Pb3S2Se (C2/c)

The starting structure is a calculated one from the Alexandria database (agm003410797).

How was it computed?
Structure relaxed by PBEsol in the program VASP. Also run on that structure: the hybrid HSE06 (VASP). Relaxed separately: the machine-learned potential PET-OMAD-S.

Computing times, on virtual CPUs of a shared Intel Xeon server
Method | k-points | One run
PBEsol (VASP) | 4×4×4 | 5.5 min on 1 CPU
r2SCAN (VASP) | 4×4×4 | 2.7 min on 4 CPUs
revM06 (VASP) | 2×2×2 | 4.2 min on 6 CPUs
HSE06 (VASP) | 2×2×2 | 3.1 min on 6 CPUs
PET-OMAD-S | n/a | under 1 s on 1 CPU
One run is the wall time to compute the 12-atom cell from scratch, at fixed geometry with those k-points, plus any analysis of its bands, orbitals and charges, which differs between methods.

Spin-orbit coupling is left out of the properties listed below, though the crystal holds Pb. The formation energy's elemental references include the S8 molecule.

Where are the atoms?
The crystal is monoclinic (C2/c). Its primitive cell in POSCAR format:
Pb3S2Se
1.0
3.6547 -6.3396 -0.0013
3.6547 6.3396 -0.0013
-2.4394 0 6.8943
S Se Pb
4 2 6
Direct
0.7463 0.2537 0.75
0.2537 0.7463 0.25
0.0844 0.9156 0.75
0.9156 0.0844 0.25
0.4196 0.5804 0.75
0.5804 0.4196 0.25
0 0.5 0.5
0.5 0 0
0.1538 0.3271 0.0006
0.8462 0.6729 0.9994
0.6729 0.8462 0.4994
0.3271 0.1538 0.5006

What does the calculation predict?
Property | PBEsol | HSE06 | PET-OMAD-S
Band gap (eV) | 0.19 | 0.74 | n/a
Formation energy (eV/atom) | −0.542 | n/a | −0.539
Volume per atom (Å³) | 26.62 | n/a | 26.62
Bulk modulus (GPa) | 57 | n/a | 51

The PBEsol gap is so narrow that the bands may be crossed or inverted. revM06 typically makes a semiconductor's gap 1.3 eV too wide. The hybrid revM06 in the program VASP disagrees on the band gap, giving 2.08 eV. GAM in the program VASP disagrees on the volume per atom, giving 29.97 Å³.

What is known of its stability?
The polar vibrations of monochalcogenides of Ge, Sn or Pb are sensitive to the pseudopotential, the basis and, with a narrow gap or none, the k-mesh. Under one functional, two programs can differ on them by tens of cm⁻¹, and even on whether the cell is stable, so a difference between methods needn't come from the functional. At 0 K, PBEsol finds no imaginary vibration at the zone centre, though GAM in the program VASP finds it unstable, with imaginary vibration at the zone centre (down to 52i cm⁻¹).